Crystal record: KInF4 (R-3m)

This crystal was derived from NaInF4 (R-3m; itself made from CaF2 by substitution) by replacing Na by K.

PBE: plane-wave DFT (VASP), gave the structure
HSE06@PBE: hybrid DFT (GPAW), at the PBE geometry
SevenNet-l3i5: machine-learned potential, relaxed for itself

Computing times, on virtual CPUs of a shared server
Method | k-points | One run
PBE (VASP) | 8×8×8 | not given
HSE06@PBE (GPAW) | 4×4×4 | 5.5 min on 2 CPUs
SevenNet-l3i5 | n/a | under 1 s on 1 CPU
One run is the wall time to compute the 6-atom cell from scratch, at fixed geometry with those k-points, plus any analysis of its bands, orbitals and charges, which differs between methods.

A machine-learned potential finds that this structure, once disturbed, distorts and gains at least 13 meV per atom.

Band gap (eV): PBE gives 4.04, HSE06@PBE gives 6.09
Formation energy (eV/atom): PBE gives −2.612, SevenNet-l3i5 gives −2.671
Volume per atom (Å³): PBE gives 15.50, SevenNet-l3i5 gives 15.42
Mean static permittivity: PBE gives 10.6
Bulk modulus (GPa): PBE gives 55, SevenNet-l3i5 gives 55
Harmonic-mean electron mass (m_e): PBE gives 0.600

In PBE the gap is indirect; the valence edge is mainly F p; the conduction edge is mainly In s and F p. PBEsol+D3(BJ) in the program GPAW disagrees on the volume per atom, giving 14.21 Å³.

At 0 K, PBE finds no imaginary vibration at the zone centre, though SevenNet-l3i5 finds it unstable, with imaginary vibration in a supercell of 24 atoms (down to 55i cm⁻¹).

data_KInF4
_symmetry_space_group_name_H-M 'R-3m'
_symmetry_Int_Tables_number 166
_cell_length_a 3.961
_cell_length_b 3.961
_cell_length_c 20.534
_cell_angle_alpha 90
_cell_angle_beta 90
_cell_angle_gamma 120
loop_
_atom_site_label
_atom_site_fract_x
_atom_site_fract_y
_atom_site_fract_z
F1 0 0 0.1003
F2 0 0 0.356
K1 0 0 0.5
In1 0 0 0

K has 8 F at 2.66 to 2.96 Å; In has 8 F at 2.06 to 2.33 Å.